Tetragonal MgSnTe2 from first principles

This crystal was built from CdSnS2 (P4mm; itself made from SnO by substitution) by replacing Cd by Hg, then replacing S by Te, then replacing Hg by Mg.

How was it computed?
VASP relaxed the cell in rev-vdW-DF2, with PBE PAW potentials (Mg, Sn_d, Te), a 450 eV cutoff, Gaussian smearing of 0.1 eV. A copy was also relaxed with r2SCAN+rVV10 (VASP).

Computing times, on virtual CPUs of a shared server
Method | k-points | One run
rev-vdW-DF2 (VASP) | 6×6×11 | 58 s on 1 CPU
r2SCAN+rVV10 (VASP) | 6×6×11 | 3.2 min on 4 CPUs
One run is the wall time to compute the 4-atom cell from scratch, at fixed geometry with those k-points, plus any analysis of its bands, orbitals and charges, which differs between methods.

A machine-learned potential finds that this structure, once disturbed, distorts and gains at least 268 meV per atom. The density of states is a broadened average over interpolated bands, and can be 20% or more from the value at the Fermi level itself. rev-vdW-DF2: This metal's phonons change too much with the k-mesh or smearing to give. The Fermi velocity is from interpolated bands, which at times puts it 10 to 20% too low.

Where are the atoms?
data_MgSnTe2
_symmetry_space_group_name_H-M 'P4/mmm'
_symmetry_Int_Tables_number 123
_cell_length_a 6.114
_cell_length_b 6.114
_cell_length_c 3.259
_cell_angle_alpha 90
_cell_angle_beta 90
_cell_angle_gamma 90
loop_
_atom_site_label
_atom_site_fract_x
_atom_site_fract_y
_atom_site_fract_z
Te1 0 0.5 0
Mg1 0.5 0.5 0
Sn1 0 0 0

What is known of its stability?
At 0 K, rev-vdW-DF2 finds almost no stiffness against one strain.

What does the calculation predict?
Formation energy (eV/atom): rev-vdW-DF2 gives −0.211
Volume per atom (Å³): rev-vdW-DF2 gives 30.46, r2SCAN+rVV10 gives 29.88
Density of states at E_F (states/eV per atom): rev-vdW-DF2 gives 0.48, r2SCAN+rVV10 gives 0.45
Mean Fermi velocity (10⁵ m/s): rev-vdW-DF2 gives 7.1, r2SCAN+rVV10 gives 7.8

It has no band gap in rev-vdW-DF2, and the states at the Fermi level are mainly Te p and Sn p. With 8×8×15 k-points in place of 6×6×11, rev-vdW-DF2 gives a mean Fermi velocity of 7.7 × 10⁵ m/s.